Relaxed structures: MgGa2GeN4

Biaxial strain was applied to MgGa2GeN4 in the (110) plane. Positive strain is tensile. The atoms and the rest of the lattice relaxed, so that the only stress is the imposed one.

MgGa2GeN4 (I-4), -1.5% biaxial strain in the (110) plane, relaxed in PBEsol:
{"group": "C2", "cell": {"a": 6.274, "b": 8.962, "c": 4.491, "beta": 134.3}, "sites": [["Ga", "2a", 0, 0.9993, 0], ["Ga", "2b", 0, 0.7491, 0.5], ["Ge", "2b", 0, 0.2493, 0.5], ["Mg", "2a", 0, 0.4984, 0], ["N", "4c", 0.2325, 0.1324, 0.9834], ["N", "4c", 0.2476, 0.8695, 0.4798]]}

MgGa2GeN4 (I-4), +1.5% biaxial strain in the (110) plane, relaxed in PBEsol:
{"group": "C2", "cell": {"a": 6.319, "b": 9.235, "c": 4.52, "beta": 134.34}, "sites": [["Ga", "2a", 0, 0.0006, 0], ["Ga", "2b", 0, 0.2506, 0.5], ["Ge", "2b", 0, 0.7506, 0.5], ["Mg", "2a", 0, 0.5013, 0], ["N", "4c", 0.2315, 0.8673, 0.9826], ["N", "4c", 0.2474, 0.1311, 0.4788]]}

MgGa2GeN4 (I-4), +3% biaxial strain in the (110) plane, relaxed in PBEsol:
{"group": "C2", "cell": {"a": 6.276, "b": 9.371, "c": 4.538, "beta": 133.71}, "sites": [["Ga", "2a", 0, 0.001, 0], ["Ga", "2b", 0, 0.251, 0.5], ["Ge", "2b", 0, 0.7511, 0.5], ["Mg", "2a", 0, 0.5023, 0], ["N", "4c", 0.2311, 0.8666, 0.9814], ["N", "4c", 0.2467, 0.1308, 0.4775]]}

MgGa2GeN4 (I-4), +3% biaxial strain in the (110) plane, other dimensions held, relaxed in PBEsol:
{"group": "C2", "cell": {"a": 6.37, "b": 9.371, "c": 4.572, "beta": 134.15}, "sites": [["Ga", "2a", 0, 0.9994, 0], ["Ga", "2b", 0, 0.2494, 0.5], ["Ge", "2b", 0, 0.7493, 0.5], ["Mg", "2a", 0, 0.4985, 0], ["N", "4c", 0.2304, 0.8687, 0.4775], ["N", "4c", 0.2491, 0.133, 0.0185]]}
